Relaxed structures: Fe2Co

Films of Fe2Co were cut with (001) or (010) faces. Each has the bulk's composition, and bare surfaces. Indices refer to the conventional cell of the ordered crystal (Fmmm). On the cubic axes of the simpler crystal in which Fe and Co aren't told apart, (001) is of the type {110} and (010) is of the type {110}. The in-plane lattice was held at the bulk's, and all atoms relaxed.

The (001) surface of Fe2Co (Fmmm), 12.1 Å film, spin-polarized, relaxed in PBE (VASP):
6
Lattice="2.4666 0 0 -0.839 2.3196 0 0 0 23.0209" pbc="T T F"
Fe 0 0 6.536
Co 0.814 1.16 8.494
Fe 0 0 10.5
Fe 0.814 1.16 12.521
Co 0 0 14.527
Fe 0.814 1.16 16.485

The (010) surface of Fe2Co (Fmmm), 10.1 Å film, spin-polarized, relaxed in PBE (VASP):
15
Lattice="6.1902 0 0 -0.6486 2.7585 0 0 0 21.0765" pbc="T T F"
Fe 1.931 0.454 6.484
Fe 3.611 2.305 6.484
Co -0.324 1.379 6.622
Co 0 0 8.529
Fe 3.917 0.921 8.504
Fe 1.625 1.838 8.504
Fe 1.945 0.457 10.538
Co -0.324 1.379 10.538
Fe 3.597 2.301 10.538
Co 0 0 12.547
Fe 3.917 0.921 12.573
Fe 1.625 1.838 12.573
Co -0.324 1.379 14.455
Fe 1.931 0.454 14.592
Fe 3.611 2.305 14.592
